Relaxed structures: Ta2MoVC4

In Ta2MoVC4, every Mo atom was replaced by Ti or W. Each began in the structure of Ta2MoVC4, and the atoms and the lattice relaxed within its symmetry.

Ta2MoVC4 (Pmm2), relaxed in optPBE-vdW (VASP):
{"group": "Pmm2", "cell": {"a": 2.991, "b": 5.667, "c": 5.143}, "sites": [["C", "2g", 0, 0.25, 0.9905], ["C", "2h", 0.5, 0.2551, 0.5103], ["Mo", "1c", 0.5, 0, 0.8348], ["Ta", "1a", 0, 0, 0.3376], ["Ta", "1b", 0, 0.5, 0.3288], ["V", "1d", 0.5, 0.5, 0.8306]]}

Ta2MoVC4 (Pmm2), relaxed in LDA (GPAW):
{"group": "Pmm2", "cell": {"a": 2.928, "b": 5.564, "c": 5.036}, "sites": [["C", "2g", 0, 0.2505, 0.9893], ["C", "2h", 0.5, 0.2543, 0.5113], ["Mo", "1c", 0.5, 0, 0.8344], ["Ta", "1a", 0, 0, 0.3367], ["Ta", "1b", 0, 0.5, 0.3301], ["V", "1d", 0.5, 0.5, 0.831]]}

Ta2MoVC4 (Pmm2), relaxed in r2SCAN (our DFT code):
{"group": "Pmm2", "cell": {"a": 2.973, "b": 5.613, "c": 5.119}, "sites": [["C", "2g", 0, 0.2495, 0.9908], ["C", "2h", 0.5, 0.2562, 0.5102], ["Mo", "1c", 0.5, 0, 0.8341], ["Ta", "1a", 0, 0, 0.3393], ["Ta", "1b", 0, 0.5, 0.3263], ["V", "1d", 0.5, 0.5, 0.8317]]}

Ta2TiVC4 (Pmm2), relaxed in r2SCAN (our DFT code):
{"group": "Pmm2", "cell": {"a": 3.004, "b": 5.564, "c": 5.169}, "sites": [["C", "2g", 0, 0.2667, 0.9946], ["C", "2h", 0.5, 0.2455, 0.5035], ["Ta", "1a", 0, 0, 0.3187], ["Ta", "1b", 0, 0.5, 0.3465], ["Ti", "1c", 0.5, 0, 0.8323], ["V", "1d", 0.5, 0.5, 0.8396]]}

Ta2WVC4 (Pmm2), relaxed in optPBE-vdW (VASP):
{"group": "Pmm2", "cell": {"a": 2.99, "b": 5.672, "c": 5.153}, "sites": [["C", "2g", 0, 0.2496, 0.9901], ["C", "2h", 0.5, 0.2553, 0.5109], ["Ta", "1a", 0, 0, 0.338], ["Ta", "1b", 0, 0.5, 0.3283], ["V", "1d", 0.5, 0.5, 0.8314], ["W", "1c", 0.5, 0, 0.8337]]}

Ta2WVC4 (Pmm2), relaxed in LDA (GPAW):
{"group": "Pmm2", "cell": {"a": 2.928, "b": 5.569, "c": 5.048}, "sites": [["C", "2g", 0, 0.2504, 0.989], ["C", "2h", 0.5, 0.2544, 0.5117], ["Ta", "1a", 0, 0, 0.337], ["Ta", "1b", 0, 0.5, 0.3299], ["V", "1d", 0.5, 0.5, 0.8316], ["W", "1c", 0.5, 0, 0.8335]]}

Ta2WVC4 (Pmm2), relaxed in r2SCAN (our DFT code):
{"group": "Pmm2", "cell": {"a": 2.971, "b": 5.617, "c": 5.128}, "sites": [["C", "2g", 0, 0.2485, 0.9903], ["C", "2h", 0.5, 0.2566, 0.511], ["Ta", "1a", 0, 0, 0.3401], ["Ta", "1b", 0, 0.5, 0.3252], ["V", "1d", 0.5, 0.5, 0.8327], ["W", "1c", 0.5, 0, 0.8327]]}
